Relaxed structures: BeSiN2

In BeSiN2, one Be atom in 8 was replaced by Pd, Te or Pt. All runs used one cell of 32 atoms, in which the atoms and the lattice relaxed.

BeSiN2 (Pna21), relaxed in PBEsol0:
{"group": "Pna2_1", "cell": {"a": 4.944, "b": 5.707, "c": 4.642}, "sites": [["Be", "4a", 0.0829, 0.1252, 0.4998], ["N", "4a", 0.0795, 0.6225, 0.8744], ["N", "4a", 0.084, 0.1277, 0.8787], ["Si", "4a", 0.0856, 0.625, 0.4991]]}

Pd substituting for Be in BeSiN2 (Pna21), 1 in 8, spin-polarized, relaxed in HSE06:
32
Lattice="-5.0148 0.008 -4.7142 5.0166 0.0016 -4.7161 0.0028 -5.8754 4.721" pbc="T T T"
Be -0.4 -0.728 -7.022
N -0.564 -3.351 -5.403
N 2.042 -2.207 -5.289
N -0.387 -0.706 -5.224
Pd 0.345 -5.137 -4.798
Si 0.411 -2.155 -4.706
Si 2.896 -0.797 -4.725
Si -2.053 -0.734 -4.717
N -4.611 -2.196 -2.97
N 0.4 -2.242 -2.954
N -2.128 -0.705 -2.962
N 2.909 -0.726 -2.974
N -2.051 -3.67 -2.932
N 2.92 -3.706 -2.941
N 0.428 -5.126 -2.71
Si -2.874 -5.123 -2.402
Be -2.935 -2.193 -2.359
Be 2.083 -2.201 -2.357
Be -0.449 -0.801 -2.376
Si 2.117 -5.141 -2.321
Si -0.414 -3.655 -2.305
N -2.665 -5.145 -0.673
N -0.554 -1.036 -0.676
N 2.171 -5.175 -0.563
N 2.067 -2.145 -0.577
N -0.35 -3.685 -0.548
Be 0.427 -5.135 0.009
Be -2.059 -3.679 0.003
Be 2.916 -3.616 -0.001
Si 0.438 -2.239 0.002
N 0.44 -5.087 1.873
Si -0.445 -3.61 2.326

Pd substituting for Be in BeSiN2 (Pna21), 1 in 8, spin-polarized, relaxed in PBEsol:
32
Lattice="-5.0374 0.0177 -4.7329 5.0368 -0.0115 -4.7323 0.0173 -5.8507 4.7364" pbc="T T T"
Be -0.415 -0.739 -7.045
N -0.583 -3.376 -5.419
N 2.06 -2.213 -5.314
N -0.385 -0.717 -5.25
Pd 0.429 -5.117 -4.776
Si 0.416 -2.171 -4.726
Si 2.907 -0.785 -4.742
Si -2.057 -0.738 -4.732
N 2.934 -3.695 -2.961
N -2.063 -3.641 -2.951
N -4.628 -2.171 -2.974
N 0.41 -2.229 -2.964
N -2.131 -0.705 -2.968
N 2.924 -0.74 -2.986
N 0.428 -5.113 -2.705
Si -2.878 -5.101 -2.417
Be -2.943 -2.18 -2.368
Be 2.097 -2.202 -2.368
Be -0.441 -0.775 -2.398
Si 2.13 -5.13 -2.331
Si -0.422 -3.633 -2.314
N -2.625 -5.121 -0.69
N -0.552 -0.985 -0.689
N 2.167 -5.151 -0.564
N 2.079 -2.152 -0.587
N -0.355 -3.653 -0.549
Be 0.441 -5.116 0.003
Be -2.059 -3.651 0.001
Be 2.924 -3.622 -0.001
Si 0.447 -2.205 0.007
N 0.453 -5.079 1.859
Si -0.443 -3.608 2.336

Pd substituting for Be in BeSiN2 (Pna21), 1 in 8, spin-polarized, relaxed in r2SCAN:
32
Lattice="-5.0231 0.0077 -4.7289 5.0257 0.002 -4.7316 0.0019 -5.8882 4.7362" pbc="T T T"
Be -0.4 -0.731 -7.046
N -0.565 -3.355 -5.424
N 2.043 -2.208 -5.305
N -0.389 -0.709 -5.239
Pd 0.345 -5.148 -4.812
Si 0.41 -2.162 -4.72
Si 2.9 -0.797 -4.739
Si -2.058 -0.735 -4.73
N 2.927 -3.715 -2.95
N -4.621 -2.203 -2.981
N 0.399 -2.25 -2.965
N -2.133 -0.706 -2.973
N 2.912 -0.725 -2.986
N -2.053 -3.68 -2.941
N 0.43 -5.138 -2.71
Si -2.879 -5.134 -2.408
Be -2.941 -2.197 -2.366
Be 2.086 -2.205 -2.365
Be -0.45 -0.804 -2.382
Si 2.123 -5.152 -2.329
Si -0.413 -3.664 -2.313
N -2.66 -5.154 -0.678
N -0.561 -1.045 -0.679
N 2.176 -5.187 -0.568
N -0.348 -3.691 -0.554
N 2.069 -2.147 -0.578
Be 0.427 -5.147 0.005
Be -2.064 -3.686 0.004
Be 2.923 -3.625 -0.002
Si 0.437 -2.243 0.003
N 0.443 -5.097 1.88
Si -0.444 -3.619 2.336

Pd substituting for Be in BeSiN2 (Pna21), 1 in 8, spin-polarized, relaxed in r2SCAN+D3(BJ)-ATM:
32
Lattice="-5.012 0.0081 -4.7179 5.0144 0.0014 -4.7205 0.0026 -5.873 4.725" pbc="T T T"
Be -0.4 -0.73 -7.028
N -0.566 -3.346 -5.411
N 2.04 -2.205 -5.294
N -0.387 -0.706 -5.227
Pd 0.347 -5.134 -4.8
Si 0.41 -2.156 -4.709
Si 2.894 -0.795 -4.728
Si -2.052 -0.734 -4.719
N -4.609 -2.196 -2.973
N 0.4 -2.243 -2.958
N -2.127 -0.705 -2.965
N 2.907 -0.726 -2.978
N -2.049 -3.668 -2.935
N 2.919 -3.704 -2.945
N 0.428 -5.126 -2.703
Si -2.872 -5.121 -2.403
Be -2.934 -2.191 -2.361
Be 2.082 -2.2 -2.359
Be -0.448 -0.8 -2.378
Si 2.118 -5.14 -2.323
Si -0.413 -3.654 -2.307
N -2.653 -5.14 -0.676
N -0.559 -1.041 -0.68
N 2.171 -5.172 -0.565
N -0.348 -3.682 -0.551
N 2.066 -2.144 -0.578
Be 0.427 -5.133 0.007
Be -2.059 -3.676 0.004
Be 2.915 -3.616 -0.001
Si 0.437 -2.237 0.003
N 0.441 -5.086 1.874
Si -0.444 -3.609 2.33

Pd substituting for Be in BeSiN2 (Pna21), 1 in 8, spin-polarized, relaxed in PBEsol0:
32
Lattice="-4.9943 0.0081 -4.6941 4.9968 0.0005 -4.6967 0.0031 -5.8493 4.7006" pbc="T T T"
Be -0.399 -0.727 -6.994
N -0.56 -3.342 -5.377
N 2.037 -2.199 -5.268
N -0.384 -0.703 -5.204
Pd 0.35 -5.115 -4.78
Si 0.411 -2.147 -4.686
Si 2.886 -0.793 -4.706
Si -2.043 -0.734 -4.697
N -4.591 -2.185 -2.955
N 2.899 -0.724 -2.961
N -2.044 -3.653 -2.92
N 2.907 -3.689 -2.93
N 0.4 -2.231 -2.94
N -2.119 -0.703 -2.948
N 0.425 -5.103 -2.706
Si -2.863 -5.101 -2.393
Be -0.444 -0.793 -2.368
Si 2.107 -5.119 -2.313
Si -0.413 -3.638 -2.296
Be -2.921 -2.183 -2.349
Be 2.077 -2.193 -2.347
N -2.657 -5.123 -0.668
N -0.549 -1.026 -0.673
N 2.16 -5.152 -0.56
N 2.062 -2.14 -0.576
N -0.35 -3.669 -0.546
Be 0.426 -5.113 0.01
Be -2.052 -3.661 0.003
Be 2.902 -3.603 -0.001
Si 0.438 -2.229 0.003
N 0.437 -5.067 1.863
Si -0.444 -3.595 2.317

Te substituting for Be in BeSiN2 (Pna21), 1 in 8, relaxed in HSE06:
32
Lattice="-5.0796 0.0238 -4.807 5.0527 0.0134 -4.7785 0.0194 -5.9134 4.8155" pbc="T T T"
Be -0.445 -0.756 -7.035
N -0.668 -3.26 -5.589
N 1.998 -2.215 -5.372
N -0.421 -0.681 -5.261
Si 0.346 -2.173 -4.802
Si 2.845 -0.808 -4.805
Si -2.12 -0.718 -4.805
N -2.051 -3.651 -3.01
N 2.931 -3.743 -2.996
N 0.391 -2.265 -3.024
N -4.67 -2.189 -3.04
N -2.15 -0.686 -3.018
N 2.938 -0.719 -3.05
N 0.433 -5.121 -2.554
Si -2.884 -5.108 -2.5
Be -0.476 -0.79 -2.478
Be -2.983 -2.186 -2.419
Be 2.097 -2.223 -2.404
Si 2.175 -5.157 -2.261
Si -0.444 -3.62 -2.282
N -2.566 -5.115 -0.791
N -0.667 -1.066 -0.765
N 2.075 -2.163 -0.622
N 2.201 -5.194 -0.521
N -0.354 -3.645 -0.521
Be 0.416 -5.135 0.044
Be -2.043 -3.669 -0.011
Be 2.966 -3.603 -0.025
Si 0.456 -2.2 0.018
Te -4.516 -5.448 0.147
N 0.471 -5.105 1.92
Si -0.451 -3.621 2.365

Te substituting for Be in BeSiN2 (Pna21), 1 in 8, relaxed in PBEsol:
32
Lattice="-5.0861 0.0244 -4.8232 5.0609 0.0141 -4.7963 0.0186 -5.915 4.8334" pbc="T T T"
Be -0.449 -0.76 -7.059
N -0.67 -3.273 -5.61
N 2.008 -2.221 -5.396
N -0.421 -0.681 -5.28
Si 0.35 -2.178 -4.818
Si 2.853 -0.805 -4.821
Si -2.126 -0.717 -4.819
Te 0.535 -5.417 -4.641
N 2.948 -0.727 -3.057
N 2.928 -3.74 -3.012
N -2.058 -3.644 -3.027
N 0.399 -2.263 -3.033
N -4.671 -2.184 -3.045
N -2.149 -0.693 -3.024
Si -2.889 -5.11 -2.513
N 0.425 -5.131 -2.542
Be -0.468 -0.783 -2.494
Be -2.984 -2.187 -2.426
Be 2.103 -2.225 -2.413
Si 2.176 -5.16 -2.268
Si -0.448 -3.617 -2.283
N -2.562 -5.108 -0.798
N -0.666 -1.061 -0.782
N 2.084 -2.171 -0.631
N 2.198 -5.187 -0.515
N -0.358 -3.644 -0.513
Be 0.418 -5.136 0.046
Be -2.05 -3.663 -0.009
Be 2.965 -3.608 -0.022
Si 0.462 -2.191 0.021
N 0.467 -5.115 1.916
Si -0.454 -3.625 2.367

Te substituting for Be in BeSiN2 (Pna21), 1 in 8, relaxed in r2SCAN:
32
Lattice="-5.0886 0.0246 -4.8255 5.0596 0.0144 -4.7947 0.0204 -5.9302 4.8341" pbc="T T T"
Be -0.447 -0.756 -7.058
N -0.664 -3.269 -5.609
N 1.997 -2.214 -5.388
N -0.43 -0.683 -5.279
Si 0.344 -2.176 -4.819
Si 2.848 -0.807 -4.822
Si -2.133 -0.717 -4.819
N -4.679 -2.198 -3.053
N 2.94 -0.718 -3.063
N 2.939 -3.753 -3.004
N -2.053 -3.663 -3.018
N 0.389 -2.272 -3.038
N -2.154 -0.687 -3.029
N 0.438 -5.134 -2.553
Si -2.89 -5.121 -2.508
Be -0.479 -0.795 -2.487
Be -2.989 -2.193 -2.427
Be 2.1 -2.227 -2.412
Si 2.182 -5.169 -2.268
Si -0.442 -3.629 -2.29
N -2.572 -5.128 -0.795
N -0.673 -1.077 -0.774
N 2.079 -2.171 -0.624
N 2.208 -5.208 -0.525
N -0.354 -3.652 -0.526
Be 0.414 -5.148 0.045
Be -2.045 -3.678 -0.01
Be 2.974 -3.613 -0.026
Si 0.457 -2.204 0.019
Te -4.528 -5.464 0.152
N 0.474 -5.117 1.925
Si -0.449 -3.632 2.377

Te substituting for Be in BeSiN2 (Pna21), 1 in 8, relaxed in r2SCAN+D3(BJ)-ATM:
32
Lattice="-5.0762 0.0257 -4.8149 5.0477 0.0144 -4.7846 0.0208 -5.912 4.8244" pbc="T T T"
Be -0.446 -0.754 -7.042
N -0.665 -3.261 -5.598
N 1.995 -2.21 -5.378
N -0.427 -0.68 -5.267
Si 0.345 -2.171 -4.808
Si 2.842 -0.804 -4.811
Si -2.127 -0.715 -4.809
N 2.935 -0.719 -3.055
N 2.929 -3.741 -2.999
N -2.049 -3.649 -3.013
N 0.391 -2.264 -3.03
N -4.666 -2.189 -3.044
N -2.148 -0.685 -3.021
Si -2.882 -5.105 -2.504
N 0.434 -5.121 -2.543
Be -0.474 -0.788 -2.485
Be -2.98 -2.186 -2.421
Be 2.096 -2.221 -2.408
Si 2.175 -5.154 -2.261
Si -0.442 -3.617 -2.283
N -2.563 -5.11 -0.795
N -0.669 -1.067 -0.774
N 2.075 -2.166 -0.624
N 2.201 -5.19 -0.52
N -0.354 -3.639 -0.522
Be 0.414 -5.131 0.046
Be -2.041 -3.665 -0.01
Be 2.965 -3.603 -0.025
Si 0.458 -2.194 0.02
Te -4.515 -5.441 0.154
N 0.471 -5.104 1.92
Si -0.449 -3.621 2.37

Te substituting for Be in BeSiN2 (Pna21), 1 in 8, relaxed in PBEsol0:
32
Lattice="-5.0582 0.026 -4.7881 5.0335 0.0129 -4.7619 0.0199 -5.8843 4.7989" pbc="T T T"
Be -0.444 -0.753 -7.007
N -0.669 -3.244 -5.571
N 1.994 -2.207 -5.354
N -0.416 -0.677 -5.239
Si 0.348 -2.165 -4.784
Si 2.836 -0.805 -4.787
Si -2.108 -0.712 -4.786
N 2.916 -3.726 -2.988
N -2.043 -3.63 -3.001
N 0.392 -2.255 -3.012
N -4.649 -2.174 -3.027
N -2.14 -0.683 -3.005
N 2.929 -0.72 -3.039
Si -2.87 -5.082 -2.491
N 0.428 -5.1 -2.54
Be -0.468 -0.78 -2.472
Be -2.969 -2.175 -2.409
Be 2.091 -2.213 -2.396
Si 2.165 -5.133 -2.25
Si -0.443 -3.602 -2.27
N -2.548 -5.089 -0.791
N -0.659 -1.049 -0.76
N 2.067 -2.152 -0.622
N 2.19 -5.167 -0.514
N -0.353 -3.624 -0.516
Be 0.417 -5.108 0.047
Be -2.036 -3.648 -0.011
Be 2.95 -3.586 -0.024
Si 0.457 -2.185 0.019
Te -4.491 -5.41 0.151
N 0.468 -5.082 1.913
Si -0.452 -3.604 2.353

Pt substituting for Be in BeSiN2 (Pna21), 1 in 8, spin-polarized, relaxed in HSE06:
32
Lattice="-5.0153 0.009 -4.7255 5.0204 0.0014 -4.731 0.0016 -5.8728 4.7345" pbc="T T T"
Be -0.401 -0.733 -7.031
N -0.562 -3.349 -5.426
N 2.045 -2.202 -5.305
N -0.39 -0.711 -5.235
Pt 0.348 -5.136 -4.783
Si 0.415 -2.157 -4.716
Si 2.899 -0.791 -4.739
Si -2.058 -0.733 -4.728
N 2.922 -3.707 -2.952
N -4.613 -2.194 -2.975
N 0.402 -2.242 -2.963
N -2.127 -0.703 -2.97
N 2.911 -0.728 -2.986
N -2.049 -3.664 -2.941
N 0.426 -5.126 -2.689
Si -2.873 -5.119 -2.416
Be -2.936 -2.189 -2.364
Be 2.086 -2.202 -2.365
Be -0.447 -0.798 -2.392
Si 2.121 -5.141 -2.323
Si -0.415 -3.648 -2.303
N -2.657 -5.14 -0.685
N -0.557 -1.038 -0.686
N 2.171 -5.171 -0.566
N 2.07 -2.148 -0.582
N -0.351 -3.675 -0.547
Be 0.425 -5.133 0.005
Be -2.06 -3.674 0.002
Be 2.916 -3.616 -0.003
Si 0.443 -2.231 0.007
N 0.445 -5.085 1.858
Si -0.443 -3.614 2.324

Pt substituting for Be in BeSiN2 (Pna21), 1 in 8, spin-polarized, relaxed in PBEsol:
32
Lattice="-5.0505 0.0222 -4.7481 5.0464 -0.0141 -4.7438 0.023 -5.8353 4.7508" pbc="T T T"
Be -0.426 -0.743 -7.052
N -0.594 -3.388 -5.44
N 2.061 -2.207 -5.33
N -0.393 -0.729 -5.261
Pt 0.487 -5.112 -4.751
Si 2.905 -0.777 -4.755
Si 0.416 -2.179 -4.738
Si -2.068 -0.736 -4.742
N 2.942 -3.689 -2.97
N -2.066 -3.622 -2.964
N -4.643 -2.159 -2.981
N 0.41 -2.224 -2.974
N -2.133 -0.701 -2.975
N 2.928 -0.743 -2.998
N 0.424 -5.1 -2.682
Si -2.88 -5.083 -2.435
Be -2.952 -2.169 -2.375
Be 2.1 -2.199 -2.376
Be -0.443 -0.767 -2.417
Si 2.136 -5.119 -2.332
Si -0.43 -3.614 -2.309
N -2.593 -5.102 -0.712
N -0.563 -0.961 -0.701
N 2.167 -5.136 -0.565
N 2.083 -2.151 -0.593
N -0.355 -3.625 -0.546
Be 0.442 -5.101 0
Be -2.053 -3.631 0
Be 2.925 -3.618 -0.002
Si 0.453 -2.175 0.011
N 0.462 -5.068 1.85
Si -0.443 -3.606 2.334

Pt substituting for Be in BeSiN2 (Pna21), 1 in 8, spin-polarized, relaxed in r2SCAN:
32
Lattice="-5.0242 0.0092 -4.7409 5.0292 0.0014 -4.7461 0.0018 -5.8866 4.7498" pbc="T T T"
Be -0.401 -0.735 -7.054
N -0.564 -3.352 -5.448
N 2.046 -2.204 -5.32
N -0.393 -0.714 -5.249
Pt 0.344 -5.15 -4.796
Si 2.902 -0.791 -4.752
Si 0.415 -2.162 -4.73
Si -2.065 -0.734 -4.741
N 2.93 -3.717 -2.96
N -4.622 -2.201 -2.988
N 0.401 -2.249 -2.974
N -2.131 -0.703 -2.982
N 2.915 -0.727 -2.998
N -2.051 -3.675 -2.949
N 0.43 -5.139 -2.691
Si -2.877 -5.13 -2.422
Be -2.942 -2.193 -2.371
Be 2.089 -2.206 -2.373
Be -0.449 -0.802 -2.399
Si 2.128 -5.153 -2.33
Si -0.414 -3.657 -2.311
N -2.656 -5.151 -0.69
N -0.563 -1.048 -0.689
N 2.176 -5.184 -0.571
N -0.349 -3.683 -0.552
N 2.073 -2.151 -0.583
Be 0.425 -5.145 0.003
Be -2.064 -3.682 0.003
Be 2.923 -3.626 -0.004
Si 0.443 -2.236 0.007
N 0.448 -5.096 1.865
Si -0.442 -3.623 2.333

Pt substituting for Be in BeSiN2 (Pna21), 1 in 8, spin-polarized, relaxed in r2SCAN+D3(BJ)-ATM:
32
Lattice="-5.0138 0.0095 -4.7304 5.0184 0.0012 -4.7353 0.0022 -5.8704 4.7392" pbc="T T T"
Be -0.401 -0.734 -7.037
N -0.566 -3.344 -5.435
N 2.043 -2.2 -5.31
N -0.391 -0.711 -5.238
Pt 0.348 -5.136 -4.783
Si 0.414 -2.158 -4.72
Si 2.896 -0.789 -4.741
Si -2.06 -0.732 -4.731
N 2.922 -3.706 -2.955
N -4.611 -2.193 -2.98
N 0.402 -2.241 -2.967
N -2.126 -0.702 -2.974
N 2.91 -0.728 -2.99
N -2.048 -3.662 -2.944
N 0.427 -5.126 -2.683
Si -2.871 -5.116 -2.418
Be -2.935 -2.187 -2.366
Be 2.085 -2.201 -2.368
Be -0.446 -0.797 -2.396
Si 2.123 -5.139 -2.324
Si -0.414 -3.646 -2.305
N -2.648 -5.135 -0.689
N -0.562 -1.043 -0.691
N 2.17 -5.168 -0.567
N 2.069 -2.147 -0.583
N -0.349 -3.673 -0.549
Be 0.424 -5.13 0.004
Be -2.059 -3.67 0.003
Be 2.915 -3.616 -0.003
Si 0.443 -2.228 0.008
N 0.446 -5.084 1.859
Si -0.442 -3.613 2.327

Pt substituting for Be in BeSiN2 (Pna21), 1 in 8, spin-polarized, relaxed in PBEsol0:
32
Lattice="-4.9959 0.0088 -4.7062 5.001 0.0005 -4.7118 0.0019 -5.8467 4.7146" pbc="T T T"
Be -0.4 -0.731 -7.003
N -0.561 -3.34 -5.402
N 2.04 -2.195 -5.285
N -0.387 -0.709 -5.215
Pt 0.351 -5.113 -4.765
Si 0.415 -2.15 -4.697
Si 2.888 -0.789 -4.72
Si -2.049 -0.732 -4.709
N -4.594 -2.183 -2.962
N -2.118 -0.701 -2.957
N 2.902 -0.726 -2.974
N 2.909 -3.69 -2.941
N -2.043 -3.647 -2.93
N 0.401 -2.231 -2.95
N 0.422 -5.103 -2.684
Si -2.862 -5.097 -2.408
Be -2.923 -2.179 -2.354
Be 2.079 -2.193 -2.356
Be -0.443 -0.791 -2.385
Si 2.112 -5.118 -2.315
Si -0.415 -3.631 -2.293
N -2.649 -5.117 -0.682
N -0.552 -1.029 -0.684
N 2.159 -5.148 -0.563
N 2.064 -2.141 -0.581
N -0.351 -3.66 -0.543
Be 0.424 -5.111 0.006
Be -2.053 -3.656 0.002
Be 2.902 -3.603 -0.003
Si 0.443 -2.22 0.007
N 0.442 -5.065 1.85
Si -0.442 -3.598 2.314
